Relaxed structures: PtNi3Al4

The amount of Ag in PtNi3Al4 was varied, by putting it in place of one Ni atom (site 2 of 2) in cells of 32 and 16 atoms. In each cell the atoms and the lattice relaxed.

PtNi3Al4 (P4/mmm), relaxed in PBE (VASP):
{"group": "P4/mmm", "cell": {"a": 5.896, "c": 2.945}, "sites": [["Al", "4k", 0.2601, 0.2601, 0.5], ["Ni", "1c", 0.5, 0.5, 0], ["Ni", "2f", 0, 0.5, 0], ["Pt", "1a", 0, 0, 0]]}

PtNi3Al4 (P4/mmm), relaxed in SCAN (VASP):
{"group": "P4/mmm", "cell": {"a": 5.801, "c": 2.899}, "sites": [["Al", "4k", 0.2585, 0.2585, 0.5], ["Ni", "1c", 0.5, 0.5, 0], ["Ni", "2f", 0, 0.5, 0], ["Pt", "1a", 0, 0, 0]]}

Ag substituting for Ni (site 2 of 2) in PtNi3Al4 (P4/mmm), 8.33% Ag, relaxed in PBE (VASP):
{"group": "I4/mmm", "cell": {"a": 8.323, "c": 12.095}, "sites": [["Ag", "2a", 0, 0, 0], ["Al", "16n", 0, 0.2396, 0.376], ["Al", "16n", 0, 0.2483, 0.1306], ["Ni", "2b", 0, 0, 0.5], ["Ni", "4e", 0, 0, 0.2505], ["Ni", "8f", 0.25, 0.25, 0.25], ["Ni", "8h", 0.2496, 0.2496, 0.5], ["Pt", "4c", 0, 0.5, 0], ["Pt", "4d", 0, 0.5, 0.25]]}

Ag substituting for Ni (site 2 of 2) in PtNi3Al4 (P4/mmm), 16.7% Ag, relaxed in PBE (VASP):
{"group": "P4/mmm", "cell": {"a": 5.904, "c": 6.137}, "sites": [["Ag", "1c", 0.5, 0.5, 0], ["Al", "8r", 0.2524, 0.2524, 0.2594], ["Ni", "1d", 0.5, 0.5, 0.5], ["Ni", "2e", 0, 0.5, 0.5], ["Ni", "2f", 0, 0.5, 0], ["Pt", "1a", 0, 0, 0], ["Pt", "1b", 0, 0, 0.5]]}

Ag substituting for Ni (site 2 of 2) in PtNi3Al4 (P4/mmm), 16.7% Ag, relaxed in SCAN (VASP):
{"group": "P4/mmm", "cell": {"a": 5.828, "c": 5.99}, "sites": [["Ag", "1c", 0.5, 0.5, 0], ["Al", "8r", 0.2514, 0.2514, 0.2581], ["Ni", "1d", 0.5, 0.5, 0.5], ["Ni", "2e", 0, 0.5, 0.5], ["Ni", "2f", 0, 0.5, 0], ["Pt", "1a", 0, 0, 0], ["Pt", "1b", 0, 0, 0.5]]}
